Magnetic moments of ZrCrP (Pnma)

The starting structure is Materials Project mp-1102645.

Method
VASP relaxed the atoms and the lattice in PBE, with PBE PAW potentials (P, Cr_pv, Zr_sv), a 520 eV cutoff, Gaussian smearing of 0.1 eV and 4×7×4 k-points along the computed cell's own vectors. The spins are collinear and spin–orbit coupling is left out, so no moment has an orbital part. An atom's moment is the part within a sphere round it, so the atoms' moments needn't add up to the cell's. In a test, such moments on V to Ni lay typically 0.2 to 0.4 μB from measured ordered moments. In a test, a search of spin orders like the one below ended with antiparallel spins for three in four known antiferromagnets, and with parallel ones for seven in eight ferromagnets.

Computing times, on virtual CPUs of a shared Intel Xeon server
Method | k-points | Work | Runs | Total CPU time
PBE (VASP) | 4×7×4 | 1 cell of 12 atoms, relaxed | 12 | 4.5 h
A total includes any relaxation, mostly from another method's geometry, and further runs for band edges, spin states, other properties or references, whose cells and meshes can differ.

The PBE formation energy is against the pure elements, each relaxed by the same method, and has no fitted corrections. In a test on known compounds, such values lay typically 0.05 eV per atom from measured enthalpies, and over 0.18 in one case of ten. It doesn't show whether the crystal is stable against other compounds.

Results
Property | Method and value
Net spin moment of the 12-atom cell | PBE gives 0.00 μB
Formation energy | PBE gives −0.946 eV/atom
Volume | PBE gives 14.99 Å³ per atom

In PBE the state given has antiparallel spins that cancel, and no gap or one of under 0.1 eV. Its spins started with sizes of 3 μB on Cr. The crystal was first relaxed from a start with parallel spins, and two other patterns of signs were then tried at that geometry. The lower lay 35 meV per atom of Cr below the first state, so it was relaxed in its turn and is the one given. The first had parallel spins, with a net moment of 4.48 μB for this cell. An order that wasn't tried may lie lower. The relaxation kept the symmetry of the atoms and their starting spins. Any distortions of under 0.02 Å were then averaged out.

Structure
The crystal is orthorhombic (Pnma). Its 12-atom cell in POSCAR format:
ZrCrP
1.0
6.4055 0 0
0 3.7039 0
0 0 7.5799
P Cr Zr
4 4 4
Direct
0.267 0.25 0.3656
0.733 0.75 0.6344
0.233 0.75 0.8656
0.767 0.25 0.1344
0.1327 0.25 0.0539
0.8673 0.75 0.9461
0.3673 0.75 0.5539
0.6327 0.25 0.4461
0.0311 0.25 0.6739
0.9689 0.75 0.3261
0.4689 0.75 0.1739
0.5311 0.25 0.8261

Spin moments in μB, in the same order of atoms:
PBE: 0.00 0.00 0.00 0.00 1.73 −1.73 −1.73 1.73 0.08 −0.08 −0.08 0.08